Relaxed structures: Ge13Si3

In Ge13Si3, one Si atom in 12 (site 2 of 3) was replaced by P or Mn. All runs used one cell of 64 atoms, in which the atoms and the lattice relaxed.

Ge13Si3 (Cm), relaxed in PBEsol:
{"group": "Cm", "cell": {"a": 6.892, "b": 3.979, "c": 26.019, "beta": 95.07}, "sites": [["Ge", "2a", 0.0004, 0, 0.0014], ["Ge", "2a", 0.0928, 0, 0.2781], ["Ge", "2a", 0.0947, 0.5, 0.7842], ["Ge", "2a", 0.1243, 0, 0.3727], ["Ge", "2a", 0.1263, 0.5, 0.8791], ["Ge", "2a", 0.2192, 0, 0.6577], ["Ge", "2a", 0.2488, 0.5, 0.2461], ["Ge", "2a", 0.2507, 0, 0.7523], ["Ge", "2a", 0.3437, 0.5, 0.5311], ["Ge", "2a", 0.3746, 0, 0.1239], ["Ge", "2a", 0.3753, 0.5, 0.6258], ["Ge", "2a", 0.4682, 0, 0.4046], ["Ge", "2a", 0.4998, 0, 0.4992], ["Si", "2a", 0.2179, 0.5, 0.1537], ["Si", "2a", 0.3437, 0, 0.0313], ["Si", "2a", 0.4695, 0.5, 0.9087]]}

Ge13Si3 (started in Cm), relaxed in r2SCAN:
{"group": "R3m", "cell": {"a": 3.979, "c": 77.833}, "sites": [["Ge", "3a", 0, 0, 0.1248], ["Ge", "3a", 0, 0, 0.1563], ["Ge", "3a", 0, 0, 0.2513], ["Ge", "3a", 0, 0, 0.3738], ["Ge", "3a", 0, 0, 0.4053], ["Ge", "3a", 0, 0, 0.5003], ["Ge", "3a", 0, 0, 0.5318], ["Ge", "3a", 0, 0, 0.6254], ["Ge", "3a", 0, 0, 0.7493], ["Ge", "3a", 0, 0, 0.7808], ["Ge", "3a", 0, 0, 0.8757], ["Ge", "3a", 0, 0, 0.9072], ["Ge", "3a", 0, 0, 0.9996], ["Si", "3a", 0, 0, 0.0305], ["Si", "3a", 0, 0, 0.2821], ["Si", "3a", 0, 0, 0.6563]]}

Ge13Si3 (Cm), relaxed in HSE06:
{"group": "Cm", "cell": {"a": 6.897, "b": 3.983, "c": 26.155, "beta": 95.04}, "sites": [["Ge", "2a", 0.0004, 0, 0.0013], ["Ge", "2a", 0.0928, 0, 0.2783], ["Ge", "2a", 0.0948, 0.5, 0.7842], ["Ge", "2a", 0.1242, 0, 0.3727], ["Ge", "2a", 0.1263, 0.5, 0.8788], ["Ge", "2a", 0.2193, 0, 0.6577], ["Ge", "2a", 0.2487, 0.5, 0.2462], ["Ge", "2a", 0.2507, 0, 0.7522], ["Ge", "2a", 0.3438, 0.5, 0.5312], ["Ge", "2a", 0.3746, 0, 0.1238], ["Ge", "2a", 0.3752, 0.5, 0.6257], ["Ge", "2a", 0.4682, 0, 0.4047], ["Ge", "2a", 0.4997, 0, 0.4992], ["Si", "2a", 0.218, 0.5, 0.1539], ["Si", "2a", 0.3438, 0, 0.0313], ["Si", "2a", 0.4696, 0.5, 0.9087]]}

Ge13Si3 (Cm), relaxed in HISS:
{"group": "Cm", "cell": {"a": 6.849, "b": 3.955, "c": 25.981, "beta": 95.04}, "sites": [["Ge", "2a", 0.0004, 0, 0.0012], ["Ge", "2a", 0.0929, 0, 0.2786], ["Ge", "2a", 0.0947, 0.5, 0.7839], ["Ge", "2a", 0.1243, 0, 0.3729], ["Ge", "2a", 0.1262, 0.5, 0.8785], ["Ge", "2a", 0.2192, 0, 0.6576], ["Ge", "2a", 0.2488, 0.5, 0.2465], ["Ge", "2a", 0.2506, 0, 0.752], ["Ge", "2a", 0.3438, 0.5, 0.5312], ["Ge", "2a", 0.3746, 0, 0.1239], ["Ge", "2a", 0.3752, 0.5, 0.6256], ["Ge", "2a", 0.4683, 0, 0.4049], ["Ge", "2a", 0.4997, 0, 0.4993], ["Si", "2a", 0.2181, 0.5, 0.1541], ["Si", "2a", 0.3438, 0, 0.0313], ["Si", "2a", 0.4695, 0.5, 0.9085]]}

P substituting for Si (site 2 of 3) in Ge13Si3 (Cm), 1 in 12, relaxed in PBEsol:
64
Lattice="-3.9878 6.9023 0.0014 7.9715 -0.0024 -0.0014 -3.9819 2.2989 -25.8919" pbc="T T T"
Ge 0.003 2.297 -25.861
Ge 3.991 2.296 -25.862
Ge 1.996 5.749 -25.861
Ge -1.99 5.749 -25.813
Si -3.998 4.59 -25.091
Si 0.018 4.59 -25.092
Si -5.977 8.051 -25.093
Si -1.991 8.067 -25.091
Ge -3.965 4.607 -22.687
Ge -0.015 4.608 -22.687
Ge -5.976 8.05 -22.698
Ge -1.989 8.031 -22.687
Si -1.99 3.422 -21.899
P 1.994 3.449 -21.932
Si -4.006 6.913 -21.899
Si 0.026 6.912 -21.899
Ge 1.995 3.448 -19.541
Ge -1.991 3.452 -19.516
Ge -3.982 6.899 -19.516
Ge -0.001 6.898 -19.516
Ge -0.002 2.296 -18.71
Ge 3.992 2.295 -18.711
Ge -1.991 5.75 -18.686
Ge 1.994 5.754 -18.71
Ge 0.012 2.305 -16.251
Ge 3.977 2.304 -16.252
Ge 1.994 5.738 -16.251
Ge -1.992 5.75 -16.234
Ge -3.985 4.601 -15.414
Ge 0.001 4.599 -15.414
Ge -5.979 8.052 -15.443
Ge -1.993 8.051 -15.414
Ge -3.985 4.601 -12.961
Ge 0.001 4.6 -12.961
Ge -5.979 8.052 -12.982
Ge -1.993 8.05 -12.961
Ge -1.992 3.446 -12.143
Ge 1.994 3.449 -12.14
Ge -3.989 6.903 -12.142
Ge 0.003 6.902 -12.143
Ge -1.992 3.45 -9.685
Ge 1.993 3.449 -9.684
Ge -3.986 6.901 -9.684
Ge 0 6.9 -9.685
Ge 0 2.299 -8.86
Ge 3.986 2.298 -8.861
Ge 1.993 5.75 -8.86
Ge -1.993 5.751 -8.857
Ge 0.002 2.3 -6.407
Ge 3.985 2.299 -6.408
Ge 1.992 5.748 -6.407
Ge -1.993 5.751 -6.4
Ge 5.979 1.148 -5.59
Ge 1.993 1.152 -5.58
Ge 0.002 4.599 -5.58
Ge 3.983 4.598 -5.58
Ge 5.979 1.148 -3.13
Ge 1.994 1.155 -3.118
Ge 0.004 4.597 -3.117
Ge 3.981 4.596 -3.118
Si -1.993 3.448 -2.367
Si -3.99 6.903 -2.367
Si 0.001 6.902 -2.367
Si 1.992 3.45 -2.338

Mn substituting for Si (site 2 of 3) in Ge13Si3 (Cm), 1 in 12, spin-polarized, relaxed in PBEsol:
64
Lattice="-3.9835 6.8996 0.0029 7.967 0 -0.0029 -3.974 2.2944 -25.8794" pbc="T T T"
Ge 0.014 2.294 -25.822
Ge 3.992 2.295 -25.825
Ge -1.977 5.741 -25.836
Ge 2.004 5.741 -25.822
Si -5.964 8.043 -25.058
Si -3.969 4.595 -25.045
Si 0.014 4.592 -25.041
Si -1.98 8.039 -25.045
Ge -5.966 8.044 -22.659
Ge -3.974 4.595 -22.637
Ge 0.008 4.595 -22.63
Ge -1.983 8.044 -22.637
Mn 2.002 3.444 -21.961
Si -1.984 3.453 -21.917
Si -3.967 6.89 -21.917
Si 0.001 6.892 -21.917
Ge 1.99 3.451 -19.561
Ge -1.988 3.446 -19.524
Ge -3.978 6.897 -19.524
Ge 0.005 6.899 -19.524
Ge 0.005 2.297 -18.704
Ge 3.981 2.301 -18.71
Ge -1.986 5.746 -18.698
Ge 1.996 5.746 -18.704
Ge 3.982 2.301 -16.251
Ge 0.007 2.299 -16.246
Ge -1.987 5.747 -16.248
Ge 1.996 5.744 -16.246
Ge -3.978 4.598 -15.418
Ge 0.004 4.598 -15.419
Ge -5.973 8.048 -15.425
Ge -1.987 8.045 -15.418
Ge -3.981 4.597 -12.964
Ge 0.006 4.597 -12.965
Ge -5.972 8.048 -12.966
Ge -1.988 8.048 -12.964
Ge -1.988 3.448 -12.139
Ge 1.996 3.447 -12.137
Ge -3.98 6.898 -12.139
Ge 0.004 6.897 -12.139
Ge -1.988 3.447 -9.685
Ge 1.996 3.447 -9.684
Ge -3.982 6.899 -9.683
Ge 0.004 6.898 -9.685
Ge 0.003 2.298 -8.856
Ge 3.988 2.298 -8.857
Ge -1.989 5.748 -8.86
Ge 1.995 5.747 -8.856
Ge 0.002 2.298 -6.403
Ge 3.987 2.298 -6.404
Ge -1.988 5.747 -6.406
Ge 1.995 5.749 -6.403
Ge 1.995 1.147 -5.58
Ge 5.978 1.148 -5.577
Ge 0.003 4.598 -5.577
Ge 3.988 4.599 -5.58
Ge 1.994 1.146 -3.121
Ge 5.977 1.149 -3.118
Ge 0.002 4.599 -3.116
Ge 3.988 4.6 -3.121
Si 1.996 3.447 -2.362
Si -1.989 3.447 -2.345
Si -3.982 6.899 -2.344
Si 0.003 6.899 -2.345

Mn substituting for Si (site 2 of 3) in Ge13Si3 (Cm), 1 in 12, spin-polarized, relaxed in r2SCAN:
64
Lattice="-3.9865 6.9042 0.0023 7.9725 -0.0003 -0.0023 -3.9789 2.2972 -25.9429" pbc="T T T"
Ge 0.01 2.297 -25.898
Ge 3.992 2.298 -25.899
Ge -1.983 5.747 -25.932
Ge 2.002 5.747 -25.898
Si -3.969 4.604 -25.123
Si 0.002 4.601 -25.12
Si -1.985 8.039 -25.123
Si -5.972 8.051 -25.125
Ge -3.954 4.614 -22.719
Ge -0.02 4.614 -22.714
Ge -1.987 8.022 -22.719
Ge -5.973 8.051 -22.721
Mn 2 3.448 -21.977
Si -1.988 3.459 -21.969
Si -3.97 6.895 -21.969
Si -0.003 6.896 -21.969
Ge -1.989 3.451 -19.568
Ge -3.98 6.9 -19.568
Ge 0.003 6.901 -19.568
Ge 1.993 3.452 -19.512
Ge -0.006 2.293 -18.727
Ge 3.997 2.295 -18.731
Ge -1.988 5.751 -18.733
Ge 1.997 5.762 -18.727
Ge 0.001 2.297 -16.268
Ge 3.992 2.298 -16.271
Ge -1.989 5.751 -16.281
Ge 1.997 5.755 -16.268
Ge -3.981 4.601 -15.449
Ge 0.003 4.601 -15.45
Ge -5.977 8.053 -15.433
Ge -1.989 8.051 -15.449
Ge -1.99 1.149 -12.981
Ge -3.983 4.6 -12.992
Ge 0.005 4.6 -12.993
Ge -1.99 8.053 -12.992
Ge 1.997 3.45 -12.165
Ge -1.989 3.452 -12.162
Ge -3.982 6.901 -12.162
Ge 0.002 6.901 -12.162
Ge -1.99 3.451 -9.708
Ge 1.996 3.45 -9.71
Ge -3.984 6.903 -9.707
Ge 0.002 6.902 -9.708
Ge 0.003 2.3 -8.881
Ge 3.989 2.299 -8.882
Ge -1.991 5.752 -8.882
Ge 1.995 5.752 -8.881
Ge 0.001 2.3 -6.426
Ge 3.988 2.3 -6.428
Ge -1.991 5.752 -6.43
Ge 1.995 5.753 -6.426
Ge 1.995 1.147 -5.604
Ge 5.981 1.15 -5.599
Ge 0 4.602 -5.601
Ge 3.99 4.603 -5.604
Ge 1.994 1.146 -3.144
Ge 5.98 1.15 -3.138
Ge -0.001 4.603 -3.141
Ge 3.99 4.604 -3.144
Si -1.993 3.451 -2.362
Si 1.995 3.451 -2.389
Si -3.986 6.904 -2.361
Si 0.001 6.904 -2.362

Mn substituting for Si (site 2 of 3) in Ge13Si3 (Cm), 1 in 12, spin-polarized, relaxed in HISS:
64
Lattice="-3.9661 6.8687 0.0007 7.9315 -0.0005 -0.0007 -3.9637 2.2884 -25.9053" pbc="T T T"
Ge 0.002 2.289 -25.879
Ge 3.967 2.289 -25.879
Ge 1.984 5.722 -25.879
Si -3.949 4.587 -25.113
Si -0.014 4.587 -25.116
Si -5.947 8.013 -25.102
Si -1.982 7.995 -25.113
Ge -3.891 4.62 -22.723
Ge -0.074 4.621 -22.725
Ge -1.981 7.928 -22.723
Ge -5.946 8.012 -22.702
Si -1.981 3.433 -21.917
Mn 1.982 3.435 -21.908
Si -3.963 6.867 -21.916
Si 0.001 6.868 -21.917
Ge -1.982 3.438 -19.518
Ge -3.961 6.866 -19.518
Ge -0.003 6.865 -19.518
Ge 1.985 3.433 -19.376
Ge -0.02 2.277 -18.666
Ge 3.988 2.277 -18.665
Ge -1.983 5.723 -18.683
Ge 1.983 5.747 -18.666
Ge -0.004 2.284 -16.216
Ge 3.976 2.283 -16.214
Ge -1.981 5.723 -16.239
Ge 1.985 5.73 -16.216
Ge -3.962 4.58 -15.412
Ge -0.001 4.58 -15.413
Ge -5.946 8.012 -15.384
Ge -1.982 8.01 -15.412
Ge 1.984 1.144 -12.963
Ge -3.965 4.579 -12.963
Ge 0.002 4.578 -12.964
Ge 5.949 1.144 -12.942
Ge -1.983 3.438 -12.139
Ge 1.983 3.434 -12.143
Ge -3.964 6.867 -12.139
Ge -0.003 6.866 -12.139
Ge -1.982 3.434 -9.693
Ge 1.984 3.434 -9.696
Ge -3.965 6.868 -9.692
Ge 0 6.868 -9.693
Ge 0 2.289 -8.874
Ge 3.966 2.289 -8.874
Ge -1.983 5.723 -8.877
Ge 1.983 5.723 -8.874
Ge 0.001 2.288 -6.428
Ge 3.967 2.288 -6.428
Ge -1.982 5.723 -6.436
Ge 1.984 5.723 -6.428
Ge 1.984 1.14 -5.612
Ge 5.949 1.144 -5.604
Ge -0.003 4.58 -5.611
Ge 3.97 4.58 -5.612
Ge 1.984 1.137 -3.163
Ge 5.949 1.144 -3.152
Ge -0.004 4.581 -3.162
Ge 3.972 4.582 -3.163
Si -1.982 3.434 -2.378
Si 1.985 3.433 -2.42
Si -3.965 6.868 -2.377
Si 0.001 6.868 -2.378
Ge 1.981 3.435 -0.033
